Relaxed structures: MgCdSn2O6

In MgCdSn2O6, every Sn atom was replaced by Ge or Hf. Each began in the structure of MgCdSn2O6, and the atoms and the lattice relaxed within its symmetry.

MgCdGe2O6 (R3), held on the lattice of MgCdSn2O6, relaxed in PBE (Quantum ESPRESSO):
{"group": "R3", "cell": {"a": 5.45, "c": 14.634}, "sites": [["Cd", "3a", 0, 0, 0.3754], ["Ge", "3a", 0, 0, 0.1587], ["Ge", "3a", 0, 0, 0.8426], ["Mg", "3a", 0, 0, 0.6332], ["O", "9b", 0.0165, 0.6116, 0.4253], ["O", "9b", 0.0357, 0.3473, 0.9047]]}
